MnSnNi6 (P4/mmm)

This crystal was derived from MnNi3 (Pm-3m) by making a 1 + 1 superlattice of Mn and Sn (001) planes.

We optimised the atoms and lattice with plane-wave PBEsol in VASP, keeping the symmetry. For comparison we relaxed it with the machine-learned potential MACE-MPA-0.

Computing times, on virtual CPUs of a shared Intel Xeon server
Method | k-points | One run
PBEsol (VASP) | 10×10×5 | not given
MS-PBEl (VASP) | 10×10×5 | not given
r2SCAN+rVV10 (VASP) | 10×10×5 | not given
MACE-MPA-0 | n/a | under 1 s on 1 CPU
PBEsol+DMFT (w2dynamics) | 10×10×6 | 13 min on 16 CPUs
One run is the wall time to compute the 8-atom cell from scratch, at fixed geometry with those k-points, plus any analysis of its bands, orbitals and charges, which differs between methods. DMFT's k-points and times are for primitive cells, which can have fewer atoms, and one run covers its bands and all the iterations of its loop.

The formation energy's elemental references include antiferromagnetic fcc Mn. The anisotropy is the energy with the spins across an axis, as a mean over such directions, less that with them along it. Here that axis is the crystal's main axis of symmetry. It is the spin-orbit part alone, with no dipolar or shape energy, for a perfectly ordered crystal at 0 K, from the magnetic force theorem on a finer k-mesh than the one listed (in the first method, 18×18×9). In tests on 17 metals, PBEsol gave the measured sign for 16, but came within a factor of two for only 10. Bulk MnSnNi6 (1 + 1 superlattice) was computed with parallel spins. At its relaxed geometry under PBEsol, one antiparallel start ends about 30 meV per magnetic atom higher, and no other order was tried.

data_MnSnNi6
_symmetry_space_group_name_H-M 'P4/mmm'
_symmetry_Int_Tables_number 123
_cell_length_a 3.615
_cell_length_b 3.615
_cell_length_c 7.101
_cell_angle_alpha 90
_cell_angle_beta 90
_cell_angle_gamma 90
loop_
_atom_site_label
_atom_site_fract_x
_atom_site_fract_y
_atom_site_fract_z
Sn1 0 0 0
Mn1 0 0 0.5
Ni1 0 0.5 0.2639
Ni2 0.5 0.5 0
Ni3 0.5 0.5 0.5

At 0 K, MACE-MPA-0 finds no imaginary vibration in a supercell of 32 atoms.

Formation energy (eV/atom): PBEsol gives −0.143, MACE-MPA-0 gives −0.145
Spin moment per atom (μB): PBEsol gives 0.57
Volume per atom (Å³): PBEsol gives 11.60, MACE-MPA-0 gives 12.09
Magnetocrystalline anisotropy (positive for an easy axis), in meV/atom: PBEsol gives 0.026

It has no band gap in PBEsol, and the states at the Fermi level are mainly Ni d. r2SCAN+rVV10 in the program VASP disagrees on the spin moment per atom, giving 0.78 μB. MS-PBEl in the program VASP disagrees on the spin moment per atom, giving 0.78 μB. Dynamical mean-field theory (PBEsol+DMFT in w2dynamics; U = 6 eV and J = 0.76 eV on Mn d; U = 8.5 eV and J = 0.93 eV on Ni d) describes the paramagnet at 600 K. Such results depend on U and J. The paramagnet is a metal whose carriers scatter off the localised d electrons of Mn, so no mass enhancement is given. It has unscreened d moments of up to 3.4 μB.